Computed properties of ScZnAu4 (Cmmm)

This crystal was built from ScPdAu4 (C2/m) by replacing Pd by Zn.

Our DFT code relaxed the cell in PBEsol, with our DFT code's soft PAW datasets, plane waves to 420 eV, Gaussian smearing of 0.1 eV. A copy was also relaxed with r2SCAN (our DFT code).

Computing times, on virtual CPUs of a shared AMD EPYC server
Method | k-points | One run
PBEsol (our DFT code) | 9×9×8 | 74 s on 1 CPU
r2SCAN (our DFT code) | 9×9×8 | 81 s on 1 CPU
TM (VASP) | 9×9×8 | not given
One run is the wall time to compute the 6-atom cell from scratch, at fixed geometry with those k-points, plus any analysis of its bands, orbitals and charges, which differs between methods.

The cell's proportions changed by 49% as it relaxed. PBEsol: This metal's shear constants change too much with the k-mesh or smearing to give. The plasma energy is the unscreened one, from the bands' slopes on the Fermi surface, which was sampled on a fine grid of its own, and not on the k-mesh. It is not the plasmon's energy, which is shifted by transitions between bands. Among metals that have been measured, Drude fits to optical data mostly come within 10% of such values for simple and noble metals. They are up to about 40% lower for transition metals and their compounds, and lower still for strongly correlated ones. The mean over directions is a root mean square. Spin-orbit coupling can matter with Au: in tests on metals with 5d elements, it lowered the plasma energy by 5% typically and 17% at most. The product ρλ of resistivity and mean free path follows from the Fermi surface alone, which was sampled on a fine grid of its own, and not on the k-mesh. It assumes one mean free path λ for all electrons, and gives neither ρ nor λ by itself. The smaller it is, the less resistivity a thin film's or wire's surfaces add. As a guide to real films it is rough: among metals that have been measured, fits to resistivity against thickness match it for some, and are larger for most, at times tenfold. The mean over directions is a harmonic one. Spin-orbit coupling can matter with Au: in tests on W and Pt, it raised ρλ by 10 to 25%.

The crystal is orthorhombic (Cmmm). Its primitive cell in extended XYZ format, in Å:
6
Lattice="2.379 -4.3544 0.4651 2.379 4.3544 0.4651 -0.9263 0 4.7399" pbc="T T T"
Sc 0 0 0
Zn 1.916 0 2.835
Au 2.379 -1.405 0.465
Au 2.379 1.405 0.465
Au 1.916 -2.929 2.835
Au 1.916 2.929 2.835

Property | Method and value
Formation energy (eV/atom) | PBEsol gives −0.479, r2SCAN gives −0.495
Volume per atom (Å³) | PBEsol gives 16.99, r2SCAN gives 17.45
Drude plasma energy (mean over directions), in eV | PBEsol gives 5.66, r2SCAN gives 5.78
Resistivity times mean free path, ρλ (mean over directions), in 10⁻¹⁶ Ω m² | PBEsol gives 11.3, r2SCAN gives 11.2

It has no band gap in PBEsol.

At 0 K, PBEsol finds an imaginary vibration in a supercell of 162 atoms, which may only come from too few k-points, though PBEsol in the program VASP finds no imaginary vibration at the zone centre.